Relaxed structures: Mg3Y3Cu2Ga

Films of Mg3Y3Cu2Ga with (10-10) faces were cut to different thicknesses. Each has the bulk's composition, and bare surfaces. Indices refer to the conventional cell of the ordered crystal (P-62m). The in-plane lattice was held at the bulk's, and all atoms relaxed.

Mg3Y3Cu2Ga (P-62m), relaxed in PBEsol:
{"group": "P-62m", "cell": {"a": 7.424, "c": 4.004}, "sites": [["Cu", "2c", "1/3", "2/3", 0], ["Ga", "1b", 0, 0, 0.5], ["Mg", "3f", 0, 0.2507, 0], ["Y", "3g", 0, 0.5851, 0.5]]}

Mg3Y3Cu2Ga (P-62m), relaxed in r2SCAN+D3(BJ)-ATM:
{"group": "P-62m", "cell": {"a": 7.473, "c": 4.011}, "sites": [["Cu", "2d", "1/3", "2/3", 0.5], ["Ga", "1a", 0, 0, 0], ["Mg", "3g", 0, 0.248, 0.5], ["Y", "3f", 0, 0.5845, 0]]}

The (10-10) surface of Mg3Y3Cu2Ga (P-62m), 6.4 Å film, relaxed in r2SCAN:
9
Lattice="4.0319 0 0 0 7.5101 0 0 0 18.3386" pbc="T T F"
Y 0 5.492 6.691
Cu 2.016 7.472 7.279
Mg 2.016 2.723 7.425
Y 0 0.689 9.169
Ga 0 3.707 9.169
Mg 2.016 5.537 9.169
Mg 2.016 2.723 10.914
Cu 2.016 7.472 11.06
Y 0 5.492 11.648

The (10-10) surface of Mg3Y3Cu2Ga (P-62m), 6.4 Å film, relaxed in PBEsol:
9
Lattice="4.0043 0 0 0 7.4234 0 0 0 18.3386" pbc="T T F"
Y 0 5.446 6.716
Cu 2.002 7.383 7.287
Mg 2.002 2.68 7.402
Y 0 0.67 9.169
Ga 0 3.659 9.169
Mg 2.002 5.483 9.169
Mg 2.002 2.68 10.936
Cu 2.002 7.383 11.052
Y 0 5.446 11.622

The (10-10) surface of Mg3Y3Cu2Ga (P-62m), 6.4 Å film, relaxed in r2SCAN+D3(BJ)-ATM:
9
Lattice="4.0101 0 0 0 7.4737 0 0 0 18.3386" pbc="T T F"
Y 0 5.461 6.684
Cu 2.005 7.439 7.277
Mg 2.005 2.711 7.423
Y 0 0.683 9.169
Ga 0 3.689 9.169
Mg 2.005 5.512 9.169
Mg 2.005 2.711 10.916
Cu 2.005 7.439 11.062
Y 0 5.461 11.654

The (10-10) surface of Mg3Y3Cu2Ga (P-62m), 12.9 Å film, relaxed in r2SCAN:
18
Lattice="4.0319 0 0 0 7.5101 0 0 0 24.7674" pbc="T T F"
Y 0 5.614 6.646
Cu 2.016 7.508 7.335
Mg 2.016 2.731 7.357
Ga 0 3.713 9.032
Y 0 0.643 9.239
Mg 2.016 5.559 9.196
Mg 2.016 2.792 10.732
Cu 2.016 7.494 11.341
Y 0 5.251 11.794
Y 0 1.496 12.973
Cu 2.016 3.739 13.427
Mg 2.016 6.547 14.035
Y 0 4.399 15.528
Mg 2.016 1.804 15.572
Ga 0 7.468 15.735
Cu 2.016 3.753 17.432
Mg 2.016 6.486 17.411
Y 0 1.859 18.121

The (10-10) surface of Mg3Y3Cu2Ga (P-62m), 12.9 Å film, relaxed in PBEsol:
18
Lattice="4.0043 0 0 0 7.4234 0 0 0 24.7674" pbc="T T F"
Y 0 5.567 6.708
Cu 2.002 0.001 7.38
Mg 2.002 2.692 7.361
Ga 0 3.668 9.059
Mg 2.002 5.51 9.239
Y 0 0.632 9.272
Mg 2.002 2.751 10.764
Cu 2.002 7.4 11.352
Y 0 5.185 11.803
Y 0 1.473 12.965
Cu 2.002 3.688 13.416
Mg 2.002 6.462 14.004
Mg 2.002 1.798 15.529
Y 0 4.344 15.495
Ga 0 7.38 15.709
Cu 2.002 3.713 17.388
Mg 2.002 6.404 17.406
Y 0 1.855 18.06

The (10-10) surface of Mg3Y3Cu2Ga (P-62m), 12.9 Å film, relaxed in r2SCAN+D3(BJ)-ATM:
18
Lattice="4.0101 0 0 0 7.4737 0 0 0 24.7674" pbc="T T F"
Y 0 5.581 6.654
Cu 2.005 0.001 7.345
Mg 2.005 2.72 7.365
Ga 0 3.694 9.045
Mg 2.005 5.533 9.207
Y 0 0.639 9.251
Mg 2.005 2.779 10.738
Cu 2.005 7.456 11.345
Y 0 5.228 11.797
Y 0 1.491 12.97
Cu 2.005 3.719 13.422
Mg 2.005 6.516 14.029
Y 0 4.376 15.516
Mg 2.005 1.796 15.561
Ga 0 7.431 15.723
Cu 2.005 3.738 17.422
Mg 2.005 6.457 17.402
Y 0 1.844 18.114

The (10-10) surface of Mg3Y3Cu2Ga (P-62m), 19.3 Å film, relaxed in r2SCAN:
27
Lattice="4.0319 0 0 0 7.5101 0 0 0 31.1962" pbc="T T F"
Y 0 5.648 6.607
Cu 2.016 0.035 7.299
Mg 2.016 2.776 7.321
Ga 0 3.759 9.003
Y 0 0.679 9.204
Mg 2.016 5.596 9.173
Mg 2.016 2.823 10.701
Cu 2.016 7.509 11.321
Y 0 5.261 11.793
Y 0 1.512 12.93
Cu 2.016 3.701 13.451
Mg 2.016 6.506 13.99
Mg 2.016 1.791 15.598
Y 0 4.317 15.598
Ga 0 7.422 15.598
Mg 2.016 6.506 17.206
Cu 2.016 3.701 17.746
Y 0 1.512 18.266
Y 0 5.261 19.403
Cu 2.016 7.509 19.875
Mg 2.016 2.823 20.495
Y 0 0.679 21.992
Mg 2.016 5.596 22.023
Ga 0 3.759 22.193
Cu 2.016 0.035 23.897
Mg 2.016 2.776 23.875
Y 0 5.648 24.589

The (10-10) surface of Mg3Y3Cu2Ga (P-62m), 19.3 Å film, relaxed in PBEsol:
27
Lattice="4.0043 0 0 0 7.4234 0 0 0 31.1962" pbc="T T F"
Y 0 5.604 6.708
Cu 2.002 0.039 7.382
Mg 2.002 2.735 7.362
Ga 0 3.713 9.064
Y 0 0.669 9.275
Mg 2.002 5.548 9.252
Mg 2.002 2.781 10.77
Cu 2.002 7.417 11.369
Y 0 5.194 11.832
Y 0 1.494 12.96
Cu 2.002 3.656 13.473
Mg 2.002 6.421 13.991
Mg 2.002 1.787 15.598
Y 0 4.268 15.598
Ga 0 7.335 15.598
Mg 2.002 6.421 17.205
Cu 2.002 3.656 17.723
Y 0 1.494 18.237
Y 0 5.194 19.364
Cu 2.002 7.417 19.827
Mg 2.002 2.781 20.426
Y 0 0.669 21.921
Mg 2.002 5.548 21.944
Ga 0 3.713 22.132
Cu 2.002 0.039 23.814
Mg 2.002 2.735 23.834
Y 0 5.604 24.488

The (10-10) surface of Mg3Y3Cu2Ga (P-62m), 19.3 Å film, relaxed in r2SCAN+D3(BJ)-ATM:
27
Lattice="4.0101 0 0 0 7.4737 0 0 0 31.1962" pbc="T T F"
Y 0 5.615 6.629
Cu 2.005 0.037 7.324
Mg 2.005 2.764 7.343
Ga 0 3.74 9.029
Y 0 0.674 9.23
Mg 2.005 5.57 9.198
Mg 2.005 2.809 10.721
Cu 2.005 7.471 11.339
Y 0 5.236 11.809
Y 0 1.507 12.939
Cu 2.005 3.684 13.459
Mg 2.005 6.475 13.995
Mg 2.005 1.784 15.598
Y 0 4.297 15.598
Ga 0 7.387 15.598
Mg 2.005 6.475 17.201
Cu 2.005 3.684 17.737
Y 0 1.507 18.257
Y 0 5.236 19.388
Cu 2.005 7.471 19.857
Mg 2.005 2.809 20.475
Y 0 0.674 21.966
Mg 2.005 5.57 21.998
Ga 0 3.74 22.167
Cu 2.005 0.037 23.872
Mg 2.005 2.764 23.853
Y 0 5.615 24.567
